Monoclinic Rb2ZrCl2Br4 from first principles

This crystal was derived from Rb2TiCl2Br4 (C2/m) by replacing Ti by Zr.

Our DFT code relaxed the cell in r2SCAN, with our DFT code's soft PAW datasets, plane waves to 500 eV, Gaussian smearing of 0.02 eV. That geometry also served for the hybrid HSE06 (VASP). A copy was also relaxed with PBEsol (our DFT code).

Computing times, on virtual CPUs of a shared AMD EPYC server
Method | k-points | One run
r2SCAN (our DFT code) | 4×4×4 | 55 s on 1 CPU
PBEsol (our DFT code) | 4×4×4 | 31 s on 1 CPU
LAK (VASP) | 4×4×4 | not given
mTASK (VASP) | 4×4×4 | not given
HISS (our DFT code) | 2×2×2 | 48 s on 1 CPU
HSE06 (VASP) | 2×2×2 | not given
One run is the wall time to compute the 9-atom cell from scratch, at fixed geometry with those k-points, plus any analysis of its bands, orbitals and charges, which differs between methods.

The formation energy's elemental references include the Br2 molecule.

The crystal is monoclinic (C2/m). Its primitive cell in POSCAR format:
Rb2ZrCl2Br4
1.0
6.2884 -3.7713 0.1451
6.2884 3.7713 0.1451
-0.8337 0 6.2009
Cl Zr Br Rb
2 1 4 2
Direct
0.154 0.154 0.2778
0.846 0.846 0.7222
0 0 0
0.8441 0.3431 0.79
0.1559 0.6569 0.21
0.6569 0.1559 0.21
0.3431 0.8441 0.79
0.3367 0.3367 0.7248
0.6633 0.6633 0.2752

Zr has 4 Br at 2.65 and 2 Cl at 2.46 Å.

Property | Method and value
Band gap (eV) | r2SCAN gives 3.26, HSE06 gives 4.05, PBEsol gives 2.84
Formation energy (eV/atom) | r2SCAN gives −2.077, PBEsol gives −1.849
Volume per atom (Å³) | r2SCAN gives 32.78, PBEsol gives 31.56
Mean electronic permittivity | r2SCAN gives 3.15, PBEsol gives 3.50
Highest TO phonon at Γ (cm⁻¹) | r2SCAN gives 305, PBEsol gives 305

In r2SCAN the gap is nearly direct; the valence edge is mainly Br p; the conduction edge is mainly Zr d.

At 0 K, r2SCAN finds no imaginary vibration at the zone centre, though PBEsol finds a vibration that is very soft or unstable.